Mg6FeNiO8 (Fm-3m)

This crystal was modelled from Mg3NiO4 (Pm-3m) by replacing 50% of the Ni by Cu in an ordered pattern, then replacing Cu by Fe.

PBE: plane-wave DFT (VASP), gave the structure
SevenNet-l3i5: machine-learned potential, relaxed for itself

Computing times, on virtual CPUs of a shared server
Method | k-points | One run
PBE (VASP) | 8×8×8 | 4.9 min on 4 CPUs
SevenNet-l3i5 | n/a | 1.3 s on 1 CPU
One run is the wall time to compute the 16-atom cell from scratch, at fixed geometry with those k-points, plus any analysis of its bands, orbitals and charges, which differs between methods.

The density of states is a broadened average over interpolated bands, and can be 20% or more from the value at the Fermi level itself. The orbitals' densities at the program's own Fermi level add up to more than the PBE density of states. Two such values in three are over 10% too low, and some by half. PBE often misses the gap of magnetic compounds like this one. Bulk Mg6FeNiO8 was computed with parallel spins. At its relaxed geometry under PBE, one antiparallel start ends about 315 meV per magnetic atom lower, so the moment, gap and stability given are not the ground state's.

Property | Method and value
Formation energy (eV/atom) | PBE gives −2.197
Spin moment per atom (μB) | PBE gives 0.28
Volume per atom (Å³) | PBE gives 9.59, SevenNet-l3i5 gives 9.71
Density of states within 0.4 eV of E_F (states/eV per atom) | PBE gives 0.49

It has no band gap in PBE, and the states at the Fermi level are mainly Fe d and Ni d. In Quantum ESPRESSO, PBE converged to another spin state.

At 0 K, SevenNet-l3i5 finds it unstable, with imaginary vibration at the zone centre (down to 119i cm⁻¹).

data_Mg6FeNiO8
_symmetry_space_group_name_H-M 'Fm-3m'
_symmetry_Int_Tables_number 225
_cell_length_a 8.499
_cell_length_b 8.499
_cell_length_c 8.499
_cell_angle_alpha 90
_cell_angle_beta 90
_cell_angle_gamma 90
loop_
_atom_site_label
_atom_site_fract_x
_atom_site_fract_y
_atom_site_fract_z
O1 0.25 0.25 0.25
O2 0 0 0.2462
Mg1 0 0.25 0.25
Fe1 0 0 0
Ni1 0 0 0.5